Crystal record: W2AlInO8 (Cm)

W2AlInO8 was derived from WAlO4 (C2/m) by replacing 50% of the Al by In in an ordered pattern.

We optimised the atoms and lattice with plane-wave HSE06 in our DFT code, keeping the symmetry. For comparison we relaxed it with r2SCAN (our DFT code), TM (VASP) and the hybrid HISS (our DFT code).

Computing times, on virtual CPUs of a shared AMD EPYC server
Method | k-points | One run
HSE06 (our DFT code) | 3×3×4 | 77 s on 1 CPU
r2SCAN (our DFT code) | 6×6×7 | 1.9 min on 1 CPU
r2SCAN (our DFT code, second run) | 6×6×7 | 1.7 min on 1 CPU
TM (VASP) | 6×6×7 | not given
HISS (our DFT code) | 3×3×4 | 1.7 min on 1 CPU
One run is the wall time to compute the 12-atom cell from scratch, at fixed geometry with those k-points, plus any analysis of its bands, orbitals and charges, which differs between methods. Semilocal runs correct the energies, forces and stresses of HSE06 (our DFT code) and HISS (our DFT code) for a coarse k-mesh, and a single run's time leaves them out.

Spin-orbit coupling is left out of the properties listed below, though the crystal holds W. TM is Tao and Mo's meta-GGA, which comes from an expansion of the density matrix. TM typically makes a semiconductor's gap 1.0 eV too narrow. HISS is a doubly range-separated hybrid on PBE, with exact exchange only at middle range. The HSE06 k-mesh is coarse, which can put its gap about 0.05 eV off.

Monoclinic, Cm (No. 8), with a = 9.305 Å, b = 5.919 Å, c = 4.717 Å, β = 93.3°
O 2a (0.095, 0, 0.846), 2a (0.912, 0, 0.206), 2a (0.386, 0, 0.194), 2a (0.607, 0, 0.779), 4b (0.147, 0.283, 0.291), 4b (0.356, 0.269, 0.703)
In 2a (0.230, 0, 0.511)
Al 2a (0.766, 0, 0.480)
W 4b (0.499, 0.225, 0.998)

Property | Method and value
Band gap (eV) | HSE06 gives 2.02, r2SCAN gives 1.15, TM gives 0.98, HISS gives 2.56
Formation energy (eV/atom) | HSE06 gives −2.162, r2SCAN gives −2.362, TM gives −2.192
Volume per atom (Å³) | HSE06 gives 10.81, r2SCAN gives 10.86, TM gives 10.99, HISS gives 10.66
Bulk modulus (GPa) | HISS gives 248
Shear modulus (GPa) | HISS gives 125
Debye temperature from elasticity (K) | HISS gives 586

In HSE06 the gap is indirect.

At 0 K, HSE06 finds no imaginary vibration at the zone centre. The machine-learned potential PET-OMat-S relaxes the crystal into a higher symmetry, or very nearly so. Its HSE06 energy of mixing from WAlO4 and WInO4 in the C2/m structure is +19 meV/atom.